Relaxed structures from a DFT study of interstitial Au in GeSi (F-43m)

They can include metastable forms and reference structures, such as a clean host or a free molecule. Learned potentials proposed many of the starting structures, and made any amorphous part.

A periodic cell (AuGe27Si27, charge +1), relaxed in r2SCAN:
55
Lattice="-8.3202 0 8.3202 0 8.3202 8.3202 -8.3202 8.3202 0" pbc="T T T"
Ge -2.683 2.669 0.022
Ge -5.51 5.521 0.013
Ge -0.033 2.677 2.668
Ge -8.293 5.538 2.761
Ge -5.548 8.295 2.758
Si -4.156 4.163 4.136
Si -9.71 9.693 4.136
Si -6.932 6.936 4.158
Ge -2.773 2.767 5.509
Ge -5.545 5.538 5.525
Ge -8.316 8.332 5.533
Ge -2.776 8.296 5.529
Ge -10.903 5.573 5.619
Ge -5.595 10.921 5.581
Si -6.935 4.168 6.91
Si -4.175 6.935 6.912
Si -12.478 9.723 6.9
Si -9.722 12.483 6.897
Si -9.678 7.033 6.996
Si -7.015 9.707 6.997
Ge -5.553 2.762 8.279
Ge -8.326 5.545 8.294
Ge -2.778 5.543 8.278
Ge -5.552 8.33 8.295
Ge -11.118 8.371 8.344
Ge -8.366 11.137 8.348
Si -7.026 7.03 9.646
Si -15.231 9.656 9.643
Si -12.497 12.488 9.643
Si -9.655 15.211 9.641
Si -9.699 4.16 9.682
Si -12.471 6.936 9.702
Si -4.153 9.685 9.694
Si -9.763 9.778 9.738
Si -6.913 12.479 9.705
Ge -5.637 5.59 10.882
Ge -2.692 8.31 10.999
Ge -11.087 5.533 11.069
Ge -8.368 8.37 11.09
Ge -5.526 11.081 11.074
Ge -11.153 11.15 11.127
Si -15.393 12.43 12.364
Si -12.43 15.366 12.391
Si -9.72 6.937 12.451
Si -12.49 9.67 12.471
Si -6.924 9.719 12.454
Si -9.663 12.48 12.473
Au -13.269 13.257 13.259
Ge -8.35 5.527 13.815
Ge -5.522 8.341 13.818
Ge -8.3 11.077 13.851
Si -9.659 9.651 15.216
Si -15.192 15.193 15.179
Si -12.376 12.42 15.382
Ge -16.579 16.567 16.567

A periodic cell (AuGe27Si27, charge -1), relaxed in r2SCAN:
55
Lattice="-8.3202 0 8.3202 0 8.3202 8.3202 -8.3202 8.3202 0" pbc="T T T"
Ge -2.754 2.742 0.025
Ge -0.053 0.034 0.055
Ge -5.556 5.539 0.074
Ge -2.736 0.018 2.747
Ge -0.028 2.736 2.756
Ge -8.32 5.548 2.773
Ge -2.773 5.546 2.775
Ge -5.543 8.319 2.775
Si -4.16 4.153 4.162
Si -6.931 6.938 4.162
Si -9.706 9.703 4.163
Ge -11.024 5.534 5.54
Ge -5.547 5.537 5.549
Ge -2.776 8.32 5.546
Ge -5.548 11.021 5.544
Ge -11.088 11.082 5.548
Ge -5.551 0.045 5.554
Ge -0.071 5.543 5.557
Ge -8.317 8.318 5.551
Si -6.935 4.154 6.936
Si -9.691 6.941 6.931
Si -4.162 6.938 6.936
Si -12.48 9.725 6.937
Si -6.936 9.694 6.937
Si -9.731 12.48 6.945
Ge -8.321 5.546 8.323
Ge -11.095 8.314 8.315
Ge -5.55 8.319 8.324
Ge -13.872 11.08 8.326
Ge -8.319 11.094 8.319
Ge -11.089 13.872 8.325
Si -9.707 4.175 9.709
Si -12.479 6.943 9.721
Si -6.933 6.94 9.697
Si -15.254 9.707 9.715
Si -9.706 9.711 9.707
Si -4.162 9.702 9.711
Si -12.471 12.477 9.682
Si -6.942 12.477 9.732
Si -9.709 15.275 9.717
Ge -5.541 5.531 11.027
Ge -8.316 8.315 11.099
Ge -11.091 11.096 11.095
Ge -5.545 11.079 11.092
Si -15.304 12.45 12.43
Si -12.45 15.295 12.445
Si -9.722 6.945 12.48
Si -12.476 9.695 12.475
Si -6.933 9.722 12.482
Si -9.679 12.48 12.473
Ge -8.324 11.081 13.87
Au -13.891 13.871 13.886
Si -9.712 9.71 15.252
Si -12.434 12.446 15.302
Si -15.308 15.317 15.312

A periodic cell (AuGe27Si27, atomic moments summing to 0.4 μB), relaxed in r2SCAN:
55
Lattice="-8.3202 0 8.3202 0 8.3202 8.3202 -8.3202 8.3202 0" pbc="T T T"
Ge -2.683 2.678 0.012
Ge -5.514 5.5 0.042
Ge -2.665 0.021 2.647
Ge -0.029 2.675 2.669
Si -4.155 4.153 4.135
Si -6.928 6.93 4.142
Si -9.699 9.694 4.137
Ge -5.498 0.032 5.476
Ge -2.769 2.758 5.513
Ge -5.543 5.534 5.523
Ge -0.057 5.502 5.492
Ge -8.312 8.314 5.527
Ge -10.982 5.561 5.56
Ge -5.569 10.988 5.556
Si -6.929 4.155 6.91
Si -4.163 6.931 6.909
Si -12.476 9.721 6.906
Si -9.734 12.475 6.912
Si -9.684 6.979 6.954
Si -6.976 9.696 6.954
Ge -5.545 2.761 8.296
Ge -8.315 5.541 8.295
Ge -2.778 5.539 8.297
Ge -11.105 8.339 8.316
Ge -5.548 8.316 8.292
Ge -8.345 11.108 8.321
Si -15.239 9.65 9.636
Si -9.643 15.237 9.625
Si -9.696 4.167 9.682
Si -12.472 6.938 9.702
Si -6.974 6.981 9.664
Si -9.733 9.736 9.712
Si -4.158 9.695 9.68
Si -12.483 12.479 9.67
Si -6.935 12.472 9.712
Ge -5.581 5.562 10.962
Ge -11.088 5.535 11.07
Ge -13.861 8.309 11.077
Ge -8.338 8.338 11.084
Ge -11.12 11.113 11.101
Ge -5.534 11.078 11.068
Ge -8.317 13.858 11.079
Si -15.36 12.407 12.377
Si -12.388 15.358 12.361
Si -9.72 6.939 12.453
Si -12.485 9.689 12.468
Si -6.927 9.72 12.454
Si -9.688 12.478 12.463
Au -13.599 13.62 13.584
Ge -11.095 8.309 13.843
Ge -8.314 11.081 13.844
Si -15.165 15.171 15.147
Si -9.653 9.651 15.219
Si -12.396 12.404 15.349
Ge -16.564 16.556 16.546

A periodic cell (AuGe27Si27, charge +1), relaxed in r2SCAN:
55
Lattice="-8.3202 0 8.3202 0 8.3202 8.3202 -8.3202 8.3202 0" pbc="T T T"
Ge -2.723 0.052 2.72
Ge -2.829 5.568 2.833
Ge -5.499 8.248 2.84
Ge -8.252 11.132 2.971
Si -4.179 4.139 4.186
Si -6.938 6.903 4.186
Si -9.703 9.709 4.206
Ge -5.506 0.038 5.495
Ge -11.061 5.597 5.493
Ge -2.831 8.25 5.502
Ge -5.566 5.51 5.575
Ge -8.298 8.319 5.558
Ge -11.092 11.094 5.569
Si -4.175 6.904 6.941
Si -9.7 6.957 6.926
Si -12.473 9.713 6.943
Si -6.925 9.722 6.934
Si -9.685 12.486 6.926
Si -6.952 4.133 6.958
Ge -2.946 11.149 8.221
Ge -13.86 5.569 8.304
Ge -8.319 5.586 8.319
Ge -11.083 8.324 8.319
Ge -5.539 8.322 8.306
Ge -13.842 11.086 8.343
Ge -8.315 11.094 8.318
Ge -11.078 13.852 8.309
Ge -8.264 16.481 8.287
Au -8.897 2.232 8.876
Si -12.466 6.936 9.696
Si -6.926 6.963 9.692
Si -9.703 9.716 9.701
Si -4.171 9.723 9.68
Si -12.461 12.493 9.701
Si -6.917 12.488 9.68
Si -9.695 15.225 9.703
Si -9.749 4.306 9.756
Si -15.12 9.673 9.806
Ge -5.509 5.593 11.058
Ge -8.316 8.327 11.079
Ge -11.087 11.096 11.085
Ge -5.54 11.102 11.071
Ge -8.298 13.852 11.079
Si -6.924 9.722 12.445
Si -12.434 15.312 12.423
Si -9.69 6.936 12.466
Si -12.471 9.721 12.477
Si -9.698 12.494 12.453
Si -15.169 12.572 12.506
Ge -8.319 11.093 13.813
Ge -8.307 5.564 13.865
Ge -13.861 11.096 13.861
Si -9.771 9.671 15.091
Si -12.507 12.582 15.158
Si -15.178 15.261 15.176

A periodic cell (AuGe27Si27, charge +1), relaxed in r2SCAN:
55
Lattice="-8.3202 0 8.3202 0 8.3202 8.3202 -8.3202 8.3202 0" pbc="T T T"
Ge -5.533 2.806 2.796
Ge -8.345 5.626 2.819
Ge -5.609 8.396 2.801
Si -4.245 4.329 4.122
Si -9.745 9.735 4.093
Si -6.997 7.044 4.209
Ge -2.976 2.764 5.284
Ge -5.602 5.641 5.569
Ge -8.392 8.417 5.597
Si -12.662 9.672 6.809
Si -6.958 4.196 6.914
Si -9.731 6.924 6.928
Si -4.146 6.973 6.934
Si -6.898 9.741 6.956
Si -9.564 12.645 6.991
Au -10.455 10.505 7.545
Ge -5.588 2.784 8.274
Ge -13.883 5.588 8.311
Ge -8.334 5.558 8.309
Ge -2.753 5.599 8.318
Ge -5.529 8.333 8.329
Ge -11.143 8.206 8.35
Ge -8.125 11.149 8.452
Si -12.448 12.454 9.648
Si -9.74 4.199 9.686
Si -6.906 6.915 9.684
Si -15.288 9.739 9.67
Si -4.166 9.75 9.709
Si -9.715 15.3 9.706
Si -12.574 6.981 9.757
Si -9.646 9.687 9.804
Si -6.881 12.605 9.817
Ge -8.351 2.796 11.049
Ge -13.842 13.818 11.037
Ge -11.109 5.609 11.061
Ge -8.257 8.27 11.113
Ge -2.797 8.328 11.07
Ge -11.079 11.102 11.101
Si -15.238 12.457 12.428
Si -12.485 15.225 12.429
Si -9.722 6.961 12.47
Si -12.481 9.74 12.482
Si -6.937 9.736 12.471
Si -9.711 12.507 12.48
Ge -8.287 5.558 13.772
Ge -5.617 8.227 13.778
Ge -11.095 8.348 13.859
Ge -13.863 11.116 13.866
Ge -8.328 11.111 13.854
Ge -11.111 13.868 13.854
Si -9.718 9.742 15.241
Si -15.296 15.25 15.232
Si -12.497 12.514 15.257
Ge -8.342 8.335 16.613
Ge -11.112 11.117 16.626

A periodic cell (AuGe27Si27, atomic moments summing to 0.5 μB), relaxed in r2SCAN:
55
Lattice="-8.3202 0 8.3202 0 8.3202 8.3202 -8.3202 8.3202 0" pbc="T T T"
Ge -5.516 5.524 0.025
Ge -8.323 8.348 0.061
Ge -5.516 2.834 2.709
Ge -2.836 5.524 2.708
Ge -2.8 0.046 2.765
Ge -8.339 5.587 2.758
Si -4.187 4.197 4.148
Si -6.955 6.979 4.144
Si -9.731 9.754 4.151
Ge -2.795 2.819 5.535
Ge -8.332 2.872 5.52
Ge -0.035 5.511 5.546
Ge -11.118 5.588 5.535
Ge -5.568 5.587 5.528
Ge -8.344 8.359 5.533
Ge -2.868 8.351 5.516
Ge -13.809 8.369 5.554
Si -6.952 4.228 6.924
Si -9.733 6.98 6.921
Si -4.208 6.979 6.928
Si -12.486 9.782 6.941
Si -6.964 9.757 6.922
Si -9.754 12.518 6.942
Ge -5.576 2.829 8.312
Ge -8.351 5.587 8.308
Ge -2.808 5.603 8.316
Ge -11.121 8.363 8.307
Ge -5.576 8.369 8.31
Ge -8.349 11.142 8.306
Si -9.728 4.182 9.675
Si -12.503 6.986 9.694
Si -6.958 6.978 9.678
Si -15.267 9.771 9.714
Si -9.755 9.78 9.676
Si -4.162 9.756 9.674
Si -12.515 12.543 9.702
Si -6.959 12.517 9.699
Si -9.739 15.298 9.717
Ge -8.366 8.37 11.001
Ge -8.346 2.816 11.085
Ge -5.583 5.602 11.089
Ge -13.89 8.362 11.079
Ge -11.127 11.149 11.083
Si -9.822 6.926 12.393
Si -6.91 9.825 12.413
Si -12.525 9.771 12.458
Si -15.277 12.517 12.463
Si -9.736 12.546 12.459
Si -12.491 15.298 12.465
Au -8.252 8.239 13.765
Ge -13.899 11.138 13.854
Si -9.721 9.753 15.234
Si -12.484 12.504 15.233
Si -15.202 15.243 15.333
Ge -11.111 11.12 16.619

A periodic cell (AuGe27Si27, charge -1), relaxed in r2SCAN:
55
Lattice="-8.3202 0 8.3202 0 8.3202 8.3202 -8.3202 8.3202 0" pbc="T T T"
Ge -2.712 2.704 0.016
Ge -5.531 5.505 0.07
Ge -2.678 0.031 2.688
Ge -8.338 11.017 2.717
Ge -2.765 5.535 2.77
Ge -5.539 8.313 2.773
Si -4.154 4.146 4.157
Si -6.927 6.934 4.162
Si -9.693 9.7 4.159
Ge -5.51 0.025 5.514
Ge -5.543 5.531 5.546
Ge -0.06 5.504 5.534
Ge -2.769 8.312 5.544
Ge -11.083 11.075 5.542
Ge -10.996 5.553 5.555
Ge -8.311 8.316 5.552
Ge -5.56 11.002 5.563
Si -6.931 4.149 6.933
Si -4.16 6.934 6.933
Si -12.481 9.721 6.926
Si -9.737 12.479 6.941
Si -9.683 6.958 6.951
Si -6.955 9.694 6.957
Ge -8.318 5.54 8.32
Ge -11.101 8.323 8.324
Ge -5.551 8.316 8.318
Ge -13.868 11.074 8.323
Ge -8.335 11.101 8.336
Ge -11.092 13.866 8.328
Si -9.698 4.163 9.704
Si -12.477 6.934 9.721
Si -6.952 6.957 9.69
Si -15.251 9.662 9.674
Si -9.721 9.72 9.725
Si -4.156 9.699 9.696
Si -12.478 12.476 9.686
Si -6.938 12.476 9.74
Si -9.661 15.269 9.669
Ge -5.557 5.547 10.999
Ge -8.324 8.322 11.106
Ge -11.108 11.101 11.113
Ge -5.536 11.071 11.085
Ge -8.323 13.864 11.097
Si -15.335 12.425 12.412
Si -12.399 15.338 12.39
Si -9.717 6.933 12.482
Si -12.486 9.687 12.489
Si -6.921 9.718 12.481
Si -9.682 12.478 12.48
Au -13.687 13.721 13.69
Ge -8.318 11.073 13.866
Si -15.189 15.194 15.194
Si -9.668 9.665 15.252
Si -12.413 12.425 15.341
Ge -16.593 16.576 16.596

A periodic cell (AuGe64Si64, charge -1), relaxed in r2SCAN:
129
Lattice="-11.0936 0 11.0936 0 11.0936 11.0936 -11.0936 11.0936 0" pbc="T T T"
Ge -0.048 0.036 0.048
Ge -5.516 5.509 0.03
Ge -8.324 8.319 0.084
Ge -2.776 0.002 2.775
Ge -5.552 2.773 2.777
Ge -8.322 5.543 2.778
Ge -5.545 8.322 2.775
Ge -8.324 11.103 2.777
Si -4.161 4.164 4.159
Si -6.935 6.937 4.158
Si -9.71 9.71 4.156
Si -12.483 12.487 4.158
Ge -5.508 0.026 5.514
Ge -5.548 5.549 5.548
Ge -0.034 5.504 5.517
Ge -8.322 8.323 5.546
Ge -2.776 8.321 5.544
Ge -11.095 11.095 5.547
Ge -2.778 2.773 5.55
Si -6.933 4.159 6.933
Si -9.708 6.936 6.932
Si -4.159 6.936 6.934
Si -12.484 9.71 6.931
Si -6.933 9.712 6.932
Si -15.246 12.492 6.929
Si -9.708 12.488 6.932
Si -12.496 15.245 6.933
Ge -8.323 0.077 8.323
Ge -13.862 5.541 8.319
Ge -8.32 5.545 8.32
Ge -2.78 5.54 8.322
Ge -16.558 8.316 8.316
Ge -11.093 8.323 8.319
Ge -5.547 8.322 8.321
Ge -0.085 8.318 8.324
Ge -13.863 11.102 8.318
Ge -8.32 11.097 8.319
Ge -2.778 11.101 8.322
Ge -16.632 13.871 8.32
Ge -11.103 13.863 8.32
Ge -8.319 16.553 8.317
Si -9.708 4.16 9.707
Si -12.482 6.936 9.705
Si -6.933 6.936 9.707
Si -15.228 9.722 9.71
Si -9.708 9.712 9.707
Si -4.158 9.71 9.709
Si -18.02 12.513 9.714
Si -12.484 12.484 9.703
Si -6.933 12.487 9.707
Si -9.717 15.225 9.713
Si -15.252 15.253 9.705
Si -12.516 18.024 9.72
Ge -13.866 2.775 11.09
Ge -8.321 2.778 11.101
Ge -11.093 5.549 11.092
Ge -13.865 8.321 11.095
Ge -8.319 8.323 11.093
Ge -16.645 11.093 11.086
Ge -11.097 11.095 11.096
Ge -5.547 11.095 11.093
Ge -13.866 13.867 11.093
Ge -8.321 13.863 11.1
Ge -16.639 16.638 11.095
Ge -11.089 16.646 11.088
Ge -13.875 19.415 11.106
Si -12.482 4.165 12.48
Si -15.249 6.94 12.486
Si -9.707 6.936 12.481
Si -18.022 9.725 12.505
Si -12.482 9.705 12.482
Si -6.931 9.71 12.483
Si -20.805 12.495 12.49
Si -15.257 12.481 12.476
Si -9.704 12.483 12.483
Si -4.161 12.488 12.482
Si -6.935 15.247 12.492
Si -18.03 15.254 12.482
Si -12.477 15.26 12.476
Si -15.251 18.031 12.484
Si -9.722 18.026 12.512
Si -12.499 20.812 12.497
Ge -11.091 2.775 13.865
Ge -8.32 5.541 13.861
Ge -13.868 5.553 13.867
Ge -11.096 8.32 13.865
Ge -13.867 11.095 13.866
Ge -8.318 11.1 13.864
Ge -16.639 13.867 13.867
Ge -11.094 13.867 13.865
Ge -13.867 16.638 13.866
Ge -16.627 19.416 13.861
Ge -11.107 19.416 13.873
Si -12.486 6.938 15.248
Si -9.712 9.72 15.23
Si -18.031 12.485 15.249
Si -6.93 12.489 15.249
Si -20.802 15.247 15.241
Si -18.014 18.024 15.218
Si -12.484 18.031 15.25
Si -15.241 20.812 15.241
Si -15.252 9.706 15.251
Si -12.478 12.481 15.256
Si -15.258 15.261 15.257
Si -9.705 15.253 15.251
Ge -8.316 8.314 16.559
Ge -16.638 11.096 16.636
Ge -11.09 11.092 16.643
Ge -19.415 13.863 16.631
Ge -13.869 13.868 16.639
Ge -8.32 13.87 16.634
Ge -16.644 16.647 16.645
Ge -11.095 16.637 16.638
Ge -13.86 19.416 16.627
Si -12.506 9.723 18.02
Si -15.251 12.484 18.029
Si -9.716 12.51 18.019
Si -18.018 15.223 18.015
Si -12.482 15.253 18.029
Si -20.845 17.987 17.979
Si -15.218 18.025 18.013
Si -17.991 20.84 17.989
Ge -16.632 13.862 19.413
Ge -11.102 13.87 19.414
Au -19.434 19.416 19.428
Si -12.491 12.493 20.803
Si -15.243 15.247 20.8
Si -17.983 17.989 20.842
Si -20.852 20.856 20.852

A periodic cell (AuGe64Si64, charge +1), relaxed in r2SCAN:
129
Lattice="-11.0936 0 11.0936 0 11.0936 11.0936 -11.0936 11.0936 0" pbc="T T T"
Ge -8.305 8.308 0.038
Ge -5.464 5.458 0.052
Ge -5.536 2.762 2.777
Ge -8.312 5.545 2.779
Ge -2.768 5.538 2.773
Ge -11.092 8.325 2.783
Ge -5.545 8.314 2.778
Ge -8.325 11.092 2.783
Ge -11.089 13.841 2.753
Si -4.158 4.157 4.16
Si -6.93 6.932 4.167
Si -9.708 9.709 4.173
Si -12.476 12.474 4.155
Ge -5.468 0.034 5.474
Ge -8.316 2.776 5.549
Ge -2.772 2.767 5.54
Ge -11.082 5.543 5.548
Ge -5.545 5.542 5.546
Ge -0.045 5.463 5.471
Ge -13.844 8.316 5.544
Ge -8.319 8.319 5.55
Ge -2.776 8.315 5.548
Ge -5.544 11.083 5.546
Ge -8.318 13.844 5.542
Ge -11.097 11.096 5.554
Si -6.933 4.163 6.935
Si -9.704 6.934 6.936
Si -4.165 6.932 6.931
Si -12.476 9.706 6.942
Si -6.933 9.704 6.934
Si -15.241 12.488 6.938
Si -9.706 12.476 6.94
Si -12.494 15.236 6.937
Ge -8.313 0.04 8.314
Ge -11.093 2.782 8.327
Ge -5.546 2.777 8.317
Ge -13.845 5.536 8.321
Ge -8.321 5.548 8.323
Ge -2.778 5.547 8.314
Ge -11.089 8.32 8.324
Ge -5.549 8.319 8.32
Ge -0.038 8.311 8.31
Ge -13.851 11.11 8.324
Ge -8.32 11.089 8.322
Ge -2.781 11.093 8.328
Ge -5.538 13.845 8.321
Ge -11.103 13.858 8.322
Ge -16.453 8.363 8.397
Ge -8.372 16.459 8.378
Si -9.71 4.169 9.712
Si -12.479 6.938 9.708
Si -6.935 6.934 9.705
Si -9.707 9.707 9.709
Si -4.17 9.708 9.709
Si -18.027 12.501 9.714
Si -12.479 12.485 9.719
Si -6.938 12.477 9.708
Si -15.251 15.252 9.701
Si -12.502 18.027 9.712
Si -15.21 9.798 9.793
Si -9.791 15.218 9.793
Ge -8.325 2.781 11.095
Ge -5.547 5.544 11.083
Ge -11.099 5.553 11.099
Ge -13.857 8.322 11.107
Ge -8.322 8.32 11.091
Ge -2.782 8.325 11.094
Ge -16.663 11.134 11.136
Ge -11.093 11.092 11.095
Ge -5.552 11.096 11.098
Ge -2.747 13.84 11.092
Ge -13.871 13.873 11.099
Ge -8.32 13.858 11.105
Ge -11.132 16.668 11.134
Si -12.475 4.151 12.478
Si -15.239 6.933 12.494
Si -9.707 6.938 12.479
Si -18.026 9.711 12.504
Si -12.484 9.715 12.483
Si -6.939 9.707 12.478
Si -20.792 12.46 12.463
Si -15.255 12.506 12.507
Si -9.717 12.486 12.48
Si -4.152 12.472 12.478
Si -6.933 15.233 12.499
Si -18.023 15.252 12.472
Si -12.502 15.257 12.504
Si -15.253 18.021 12.47
Si -9.708 18.027 12.504
Si -12.464 20.792 12.466
Ge -8.319 5.538 13.848
Ge -5.541 8.317 13.847
Ge -13.846 22.181 13.849
Ge -11.107 8.322 13.856
Ge -13.872 11.099 13.873
Ge -8.322 11.11 13.853
Ge -16.65 13.886 13.888
Ge -11.098 13.873 13.873
Ge -13.884 16.65 13.885
Si -12.489 6.934 15.243
Si -9.794 9.797 15.208
Si -6.936 12.485 15.247
Si -20.781 15.216 15.221
Si -18.028 18.025 15.218
Si -15.219 20.774 15.223
Si -15.25 9.7 15.252
Si -18.023 12.468 15.254
Si -12.506 12.507 15.257
Si -15.28 15.283 15.28
Si -9.7 15.251 15.252
Si -12.467 18.021 15.255
Ge -8.391 8.372 16.455
Ge -11.135 11.135 16.663
Ge -13.888 13.887 16.651
Ge -16.673 16.672 16.676
Si -12.502 9.713 18.029
Si -15.252 12.468 18.025
Si -9.713 12.501 18.029
Si -18.025 15.214 18.028
Si -12.47 15.251 18.024
Si -20.944 17.977 17.95
Si -15.215 18.023 18.03
Si -17.978 20.939 17.967
Au -18.819 18.816 18.827
Si -12.459 12.459 20.794
Si -15.216 15.214 20.785
Si -20.768 20.767 20.771
Si -17.946 17.968 20.949
Ge -22.16 22.157 22.164

A periodic cell (AuGe64Si64, atomic moments summing to 0.4 μB), relaxed in r2SCAN:
129
Lattice="-11.0936 0 11.0936 0 11.0936 11.0936 -11.0936 11.0936 0" pbc="T T T"
Ge -5.47 5.472 0.053
Ge -8.296 8.301 0.064
Ge -5.539 2.775 2.769
Ge -8.319 5.544 2.78
Ge -2.771 5.541 2.771
Ge -11.096 8.322 2.784
Ge -5.541 8.319 2.779
Ge -8.32 11.099 2.785
Si -4.161 4.163 4.16
Si -6.931 6.932 4.159
Si -9.705 9.707 4.167
Si -12.476 12.478 4.154
Ge -5.471 0.055 5.471
Ge -8.317 2.779 5.542
Ge -2.771 2.775 5.54
Ge -11.091 5.546 5.546
Ge -5.547 5.549 5.547
Ge -0.051 5.474 5.471
Ge -13.859 8.324 5.548
Ge -8.317 8.318 5.548
Ge -2.778 8.32 5.541
Ge -11.094 11.096 5.548
Ge -5.545 11.092 5.546
Ge -8.323 13.861 5.547
Si -6.931 4.161 6.93
Si -9.706 6.934 6.933
Si -4.159 6.933 6.93
Si -12.478 9.711 6.938
Si -6.932 9.706 6.932
Si -15.237 12.496 6.932
Si -9.709 12.48 6.938
Si -12.494 15.243 6.932
Ge -8.301 0.067 8.301
Ge -11.097 2.784 8.322
Ge -5.542 2.78 8.317
Ge -13.858 5.547 8.324
Ge -8.317 5.549 8.317
Ge -2.779 5.544 8.318
Ge -16.528 8.346 8.349
Ge -11.09 8.322 8.32
Ge -5.548 8.318 8.317
Ge -0.064 8.302 8.297
Ge -13.861 11.106 8.321
Ge -8.319 11.092 8.319
Ge -2.785 11.099 8.321
Ge -11.103 13.865 8.32
Ge -5.546 13.861 8.323
Ge -8.346 16.531 8.347
Si -9.706 4.168 9.706
Si -12.478 6.939 9.709
Si -6.933 6.934 9.706
Si -15.222 9.749 9.748
Si -9.708 9.711 9.708
Si -4.167 9.707 9.705
Si -18.019 12.508 9.716
Si -12.48 12.483 9.709
Si -6.938 12.48 9.709
Si -9.748 15.226 9.748
Si -15.253 15.253 9.705
Si -12.505 18.022 9.715
Ge -13.843 2.752 11.09
Ge -8.322 2.785 11.096
Ge -11.095 5.55 11.095
Ge -5.546 5.547 11.092
Ge -13.863 8.32 11.104
Ge -8.321 8.322 11.091
Ge -2.784 8.323 11.096
Ge -16.65 11.109 11.108
Ge -11.095 11.096 11.097
Ge -5.549 11.096 11.095
Ge -13.869 13.869 11.095
Ge -8.32 13.865 11.103
Ge -11.109 16.652 11.11
Si -12.477 4.155 12.477
Si -15.239 6.933 12.496
Si -9.709 6.939 12.478
Si -18.019 9.718 12.508
Si -12.482 9.708 12.482
Si -6.938 9.71 12.478
Si -20.791 12.464 12.464
Si -15.256 12.49 12.49
Si -9.709 12.484 12.481
Si -4.154 12.478 12.476
Si -6.933 15.242 12.495
Si -18.027 15.257 12.481
Si -12.489 15.256 12.489
Si -15.257 18.028 12.482
Si -9.715 18.022 12.505
Si -12.46 20.793 12.461
Ge -22.183 13.844 13.842
Ge -13.841 22.185 13.841
Ge -8.324 5.546 13.858
Ge -11.104 8.321 13.862
Ge -5.547 8.325 13.86
Ge -13.868 11.097 13.868
Ge -8.321 11.106 13.861
Ge -16.644 13.877 13.876
Ge -11.096 13.869 13.869
Ge -13.875 16.644 13.876
Si -12.495 6.933 15.239
Si -9.747 9.748 15.221
Si -6.931 12.497 15.236
Si -20.792 15.221 15.221
Si -18.024 18.024 15.233
Si -15.219 20.794 15.22
Si -15.251 9.706 15.252
Si -18.026 12.482 15.258
Si -12.49 12.491 15.256
Si -15.268 15.269 15.267
Si -9.705 15.252 15.253
Si -12.481 18.028 15.257
Ge -8.348 8.347 16.528
Ge -11.108 11.109 16.649
Ge -13.876 13.877 16.644
Ge -16.657 16.658 16.657
Si -12.508 9.719 18.019
Si -15.258 12.483 18.026
Si -9.717 12.508 18.019
Si -18.023 15.235 18.024
Si -12.481 15.257 18.027
Si -20.91 17.959 17.955
Si -15.233 18.024 18.025
Si -17.957 20.915 17.956
Au -19.172 19.181 19.176
Si -12.464 12.464 20.792
Si -15.221 15.222 20.792
Si -20.76 20.759 20.761
Si -17.954 17.955 20.912
Ge -22.16 22.165 22.16
